Relaxed structures: NbCr2RuCN

Biaxial strain was applied to NbCr2RuCN in the (001) plane. Positive strain is tensile. Indices refer to the conventional cell of the ordered crystal (Pm). On the tetragonal axes of the simpler crystal in which C and N aren't told apart, (001) is of the type {001}. The atoms and the rest of the lattice relaxed, so that the only stress is the imposed one.

NbCr2RuCN (Pm), unstable to distortion according to a learned potential, relaxed in PBE:
{"group": "Pm", "cell": {"a": 6.117, "b": 3.083, "c": 7.107, "beta": 90.78}, "sites": [["C", "1a", 0.0036, 0, 0.855], ["C", "1b", 0.7657, 0.5, 0.1583], ["Cr", "1a", 0.4845, 0, 0.5759], ["Cr", "1a", 0.9979, 0, 0.5756], ["Cr", "1b", 0.245, 0.5, 0.4051], ["Cr", "1b", 0.7401, 0.5, 0.4217], ["N", "1a", 0.507, 0, 0.8487], ["N", "1b", 0.2797, 0.5, 0.1507], ["Nb", "1b", 0.2488, 0.5, 0.8467], ["Nb", "1b", 0.7518, 0.5, 0.8403], ["Ru", "1a", 0.5048, 0, 0.1676], ["Ru", "1a", 0.971, 0, 0.1544]]}

NbCr2RuCN (Pm), -1% biaxial strain in the (001) plane, relaxed in PBE:
{"group": "Pm", "cell": {"a": 6.056, "b": 3.052, "c": 7.159, "beta": 90.62}, "sites": [["C", "1a", 0.0018, 0, 0.8558], ["C", "1b", 0.7634, 0.5, 0.1581], ["Cr", "1a", 0.4868, 0, 0.5759], ["Cr", "1a", 0.9994, 0, 0.5762], ["Cr", "1b", 0.2457, 0.5, 0.4047], ["Cr", "1b", 0.7428, 0.5, 0.4209], ["N", "1a", 0.5048, 0, 0.8504], ["N", "1b", 0.2727, 0.5, 0.1505], ["Nb", "1b", 0.249, 0.5, 0.8445], ["Nb", "1b", 0.7507, 0.5, 0.8377], ["Ru", "1a", 0.5087, 0, 0.1696], ["Ru", "1a", 0.9742, 0, 0.1556]]}

NbCr2RuCN (Pm), +1% biaxial strain in the (001) plane, relaxed in PBE:
{"group": "Pm", "cell": {"a": 6.178, "b": 3.114, "c": 7.057, "beta": 90.89}, "sites": [["C", "1a", 0.0046, 0, 0.8546], ["C", "1b", 0.7663, 0.5, 0.1584], ["Cr", "1a", 0.4822, 0, 0.576], ["Cr", "1a", 0.9977, 0, 0.5751], ["Cr", "1b", 0.2449, 0.5, 0.4053], ["Cr", "1b", 0.7386, 0.5, 0.4225], ["N", "1a", 0.5088, 0, 0.8474], ["N", "1b", 0.285, 0.5, 0.1506], ["Nb", "1b", 0.2484, 0.5, 0.8489], ["Nb", "1b", 0.7528, 0.5, 0.8415], ["Ru", "1a", 0.5036, 0, 0.1659], ["Ru", "1a", 0.9672, 0, 0.1538]]}

NbCr2RuCN (Pm), +2% biaxial strain in the (001) plane, relaxed in PBE:
{"group": "Pm", "cell": {"a": 6.239, "b": 3.144, "c": 7.01, "beta": 90.99}, "sites": [["C", "1a", 0.0053, 0, 0.8543], ["C", "1b", 0.7663, 0.5, 0.1585], ["Cr", "1a", 0.4799, 0, 0.5762], ["Cr", "1a", 0.9977, 0, 0.5746], ["Cr", "1b", 0.2451, 0.5, 0.4055], ["Cr", "1b", 0.7372, 0.5, 0.4235], ["N", "1a", 0.5103, 0, 0.8459], ["N", "1b", 0.29, 0.5, 0.1508], ["Nb", "1b", 0.2476, 0.5, 0.8515], ["Nb", "1b", 0.7539, 0.5, 0.8424], ["Ru", "1a", 0.5035, 0, 0.164], ["Ru", "1a", 0.9632, 0, 0.153]]}

NbCr2RuCN (Pm), +2% biaxial strain in the (001) plane, other dimensions held, relaxed in PBE:
{"group": "Pm", "cell": {"a": 6.239, "b": 3.144, "c": 7.107, "beta": 90.8}, "sites": [["C", "1a", 0.0052, 0, 0.8537], ["C", "1b", 0.7653, 0.5, 0.1589], ["Cr", "1a", 0.4816, 0, 0.5761], ["Cr", "1a", 0.9981, 0, 0.5752], ["Cr", "1b", 0.2464, 0.5, 0.4048], ["Cr", "1b", 0.7386, 0.5, 0.4226], ["N", "1a", 0.5098, 0, 0.8447], ["N", "1b", 0.2885, 0.5, 0.1515], ["Nb", "1b", 0.2479, 0.5, 0.8529], ["Nb", "1b", 0.7538, 0.5, 0.8431], ["Ru", "1a", 0.5033, 0, 0.165], ["Ru", "1a", 0.9617, 0, 0.1515]]}
